Relaxed structures: GeSnSTe

Shear strain was applied to GeSnSTe between [11-20] and [0001]. The strain is the decrease of the right angle between them, in hundredths of a radian. Indices refer to the conventional cell of the ordered crystal (R3m). Only the atoms relaxed in the strained cells.

GeSnSTe (R3m), relaxed in HSE06 (VASP):
{"group": "R3m", "cell": {"a": 4.128, "c": 42.94}, "sites": [["Ge", "3a", 0, 0, 0.75], ["Ge", "3a", 0, 0, 0.9982], ["S", "3a", 0, 0, 0.1287], ["S", "3a", 0, 0, 0.877], ["Sn", "3a", 0, 0, 0.241], ["Sn", "3a", 0, 0, 0.4929], ["Te", "3a", 0, 0, 0.3818], ["Te", "3a", 0, 0, 0.6304]]}

GeSnSTe (R3m), +1.8% shear strain between [11-20] and [0001], relaxed in HSE06 (VASP):
8
Lattice="-2.0642 -0.0195 -3.5753 -2.0642 -0.0195 3.5753 2.187 14.3441 1.1918" pbc="T T T"
Te -2.066 1.54 -1.191
Ge -4.112 0.04 0.001
S 0.017 5.283 0
Ge 0.127 10.747 0.001
Sn -2.033 3.946 1.191
S -2.005 8.775 1.191
Sn 0.077 7.466 2.383
Te 0.105 12.242 2.384

GeSnSTe (R3m), +1.8% shear strain between [11-20] and [0001], relaxed in PBEsol (VASP):
8
Lattice="-2.0578 -0.0186 -3.5643 -2.0578 -0.0186 3.5643 2.1803 13.6597 1.1881" pbc="T T T"
Te -2.065 1.532 -1.188
S 0.005 5.153 -0.002
Ge 0.145 10.116 0.004
Sn -2.022 3.732 1.188
S -2.015 8.431 1.185
Ge -1.906 13.616 1.191
Sn 0.08 7.052 2.376
Te 0.099 11.679 2.376

GeSnSTe (R3m), +1.8% shear strain between [11-20] and [0001], relaxed in r2SCAN (VASP):
8
Lattice="-2.0678 -0.0197 -3.5815 -2.0678 -0.0197 3.5815 2.1908 14.4987 1.1938" pbc="T T T"
Te -2.07 1.556 -1.193
Ge -4.114 0.052 0.002
S 0.014 5.327 -0.002
Ge 0.132 10.877 0.003
Sn -2.037 3.994 1.192
S -2.013 8.851 1.191
Sn 0.076 7.552 2.386
Te 0.105 12.368 2.389

GeSnSTe (R3m), +3.6% shear strain between [11-20] and [0001], relaxed in HSE06 (VASP):
8
Lattice="-2.0642 -0.039 -3.5753 -2.0642 -0.039 3.5753 2.3099 14.3636 1.1918" pbc="T T T"
Te -2.069 1.52 -1.191
Ge -4.093 0.002 0.003
S 0.032 5.282 -0.001
Ge 0.258 10.749 0.004
Sn -2.004 3.925 1.19
S -1.948 8.755 1.188
Sn 0.152 7.465 2.381
Te 0.211 12.243 2.384

GeSnSTe (R3m), +3.6% shear strain between [11-20] and [0001], relaxed in PBEsol (VASP):
8
Lattice="-2.0578 -0.0371 -3.5643 -2.0578 -0.0371 3.5643 2.3027 13.6783 1.1881" pbc="T T T"
Te -2.071 1.515 -1.19
S 0.016 5.153 -0.007
Ge 0.282 10.117 0.015
Sn -1.988 3.709 1.186
S -1.966 8.414 1.179
Ge -1.759 13.597 1.194
Sn 0.159 7.048 2.375
Te 0.198 11.683 2.376

GeSnSTe (R3m), +3.6% shear strain between [11-20] and [0001], relaxed in r2SCAN (VASP):
8
Lattice="-2.0678 -0.0394 -3.5815 -2.0678 -0.0394 3.5815 2.3139 14.5184 1.1938" pbc="T T T"
Te -2.071 1.537 -1.192
Ge -4.093 0.014 0.005
S 0.029 5.326 -0.003
Ge 0.26 10.878 0.007
Sn -2.005 3.973 1.191
S -1.957 8.83 1.188
Sn 0.151 7.551 2.384
Te 0.209 12.37 2.389

GeSnSTe (R3m), +5.4% shear strain between [11-20] and [0001], relaxed in HSE06 (VASP):
8
Lattice="-2.0642 -0.0585 -3.5753 -2.0642 -0.0585 3.5753 2.4327 14.3831 1.1918" pbc="T T T"
Te -2.071 1.501 -1.19
Ge -4.073 -0.036 0.003
S 0.047 5.279 -0.002
Ge 0.386 10.753 0.011
Sn -1.973 3.902 1.188
S -1.89 8.734 1.184
Sn 0.228 7.464 2.379
Te 0.316 12.247 2.385

GeSnSTe (R3m), +5.4% shear strain between [11-20] and [0001], relaxed in PBEsol (VASP):
8
Lattice="-2.0578 -0.0557 -3.5643 -2.0578 -0.0557 3.5643 2.4252 13.6968 1.1881" pbc="T T T"
Te -2.076 1.496 -1.19
S 0.032 5.15 -0.009
Ge 0.414 10.121 0.023
Sn -1.956 3.687 1.185
S -1.909 8.394 1.173
Ge -1.617 13.579 1.198
Sn 0.235 7.046 2.373
Te 0.301 11.688 2.376

GeSnSTe (R3m), +5.4% shear strain between [11-20] and [0001], relaxed in r2SCAN (VASP):
8
Lattice="-2.0678 -0.0591 -3.5815 -2.0678 -0.0591 3.5815 2.4369 14.5381 1.1938" pbc="T T T"
Te -2.071 1.519 -1.192
Ge -4.069 -0.024 0.004
S 0.044 5.324 -0.004
Ge 0.387 10.88 0.014
Sn -1.972 3.951 1.188
S -1.902 8.809 1.185
Sn 0.225 7.549 2.383
Te 0.312 12.372 2.392
